Crystal record: AuPt2Zn (I-4m2)

This crystal was derived from AuCu2Zn (I-4m2) by replacing Cu by Pt.

How was it computed?
r2SCAN: meta-GGA DFT, gave the structure
HSE06: hybrid DFT, relaxed for itself
PBEsol: plane-wave DFT, relaxed for itself
MACE-MPA-0: machine-learned potential, relaxed for itself

Computing times, on virtual CPUs of a shared Intel Xeon server
Method | k-points | One run
r2SCAN | 14×14×14 | 5.7 min on 1 CPU
PBEsol | 14×14×14 | 3.5 min on 1 CPU
r2SCAN+rVV10 | 14×14×14 | 3.2 min on 1 CPU
HSE06 | 11×11×11 | 2.7 min on 8 CPUs
HISS | 11×11×11 | 2.7 min on 8 CPUs
MACE-MPA-0 | n/a | under 1 s on 1 CPU
One run is the wall time to compute the 4-atom cell from scratch, at fixed geometry with those k-points, plus any analysis of its bands, orbitals and charges, which differs between methods.

The Fermi velocity is from interpolated bands, which at times puts it 10 to 20% too low. HSE06 tends to make a metal's bands too wide and its moments too large, so a GGA is often nearer to measurement. The density of states is a broadened average over interpolated bands, and can be 20% or more from the value at the Fermi level itself.

Where are the atoms?
The crystal is tetragonal (I-4m2). Its primitive cell in POSCAR format:
AuPt2Zn
1.0
-2.0099 2.0099 3.8235
2.0099 -2.0099 3.8235
2.0099 2.0099 -3.8235
Pt Zn Au
2 1 1
Direct
0 0 0
0.25 0.75 0.5
0.75 0.25 0.5
0.5 0.5 0

What is known of its stability?
At 0 K, r2SCAN finds no imaginary vibration at the zone centre.

What does the calculation predict?
Property | r2SCAN | HSE06 | PBEsol | MACE-MPA-0
Formation energy (eV/atom) | −0.214 | −0.276 | −0.185 | −0.202
Volume per atom (Å³) | 15.45 | 15.49 | 15.16 | 15.80
Bulk modulus (GPa) | n/a | n/a | 211 | 165
Density of states at E_F (states/eV per atom) | 0.53 | 0.37 | 0.58 | n/a
Shear modulus (GPa) | n/a | n/a | 43 | 35
Debye temperature from elasticity (K) | n/a | n/a | 211 | 193
Highest phonon at Γ (cm⁻¹) | 173 | 175 | 180 | 155
Mean Fermi velocity (10⁵ m/s) | 4.8 | 6.8 | 4.2 | n/a

It has no band gap in r2SCAN, and the states at the Fermi level are mainly Pt d. It has none in HSE06 or HISS either.